Trigonal PbZn2Se2Te from first principles

PbZn2Se2Te was modelled from MgZn2Se2Te (P3m1; itself made from ZnSe by substitution) by replacing Mg by Pb.

We optimised the atoms and lattice with plane-wave HSE06 in VASP, keeping the symmetry. For comparison we relaxed it with r2SCAN (VASP) and the machine-learned potential SevenNet-l3i5.

Computing times, on virtual CPUs of a shared Intel Xeon server
Method | k-points | One run
HSE06 (VASP) | 4×4×1 | not given
r2SCAN (VASP) | 7×7×1 | not given
SCAN (GPAW) | 7×7×1 | 9.9 min on 6 CPUs
TASK (GPAW) | 7×7×1 | 5.7 min on 4 CPUs
r2SCAN0 (VASP) | 4×4×1 | not given
SevenNet-l3i5 | n/a | under 1 s on 1 CPU
One run is the wall time to compute the 12-atom cell from scratch, at fixed geometry with those k-points, plus any analysis of its bands, orbitals and charges, which differs between methods. Semilocal runs correct the energies, forces and stresses of HSE06 (VASP) for a coarse k-mesh, and a single run's time leaves them out.

A machine-learned potential finds that this structure, once disturbed, distorts and gains at least 50 meV per atom. Spin-orbit coupling is left out of the properties listed below, though the crystal holds Pb and Te. The HSE06 k-mesh is coarse, which can put its gap about 0.05 eV off.

Band gap (eV): HSE06 gives 1.02, r2SCAN gives 0.59
Formation energy (eV/atom): HSE06 gives −0.572, r2SCAN gives −0.564, SevenNet-l3i5 gives −0.501
Volume per atom (Å³): HSE06 gives 29.59, r2SCAN gives 29.21, SevenNet-l3i5 gives 30.02
Harmonic-mean electron mass (m_e): HSE06 gives 0.701, r2SCAN gives 0.714

In HSE06 the gap is indirect. r2SCAN0 typically makes a semiconductor's gap 0.7 eV too wide. The hybrid r2SCAN0 in the program VASP disagrees on the band gap, giving 1.77 eV. PBEsol in the program Quantum ESPRESSO disagrees on the band gap, giving 0.28 eV.

At 0 K, SevenNet-l3i5 finds a vibration that is very soft or unstable.

The crystal is trigonal (P3m1). Its primitive cell in fractional coordinates:
a, b, c = 4.18, 4.18, 23.467 Å; α, β, γ = 90°, 90°, 120°
Pb 0 0 0.9968
Pb 0.3333 0.6667 0.6529
Zn 0.3333 0.6667 0.1893
Zn 0.6667 0.3333 0.3454
Zn 0 0 0.4819
Zn 0.6667 0.3333 0.8264
Se 0 0 0.3729
Se 0.3333 0.6667 0.5115
Se 0.6667 0.3333 0.7172
Se 0 0 0.8552
Te 0.3333 0.6667 0.0727
Te 0.6667 0.3333 0.2279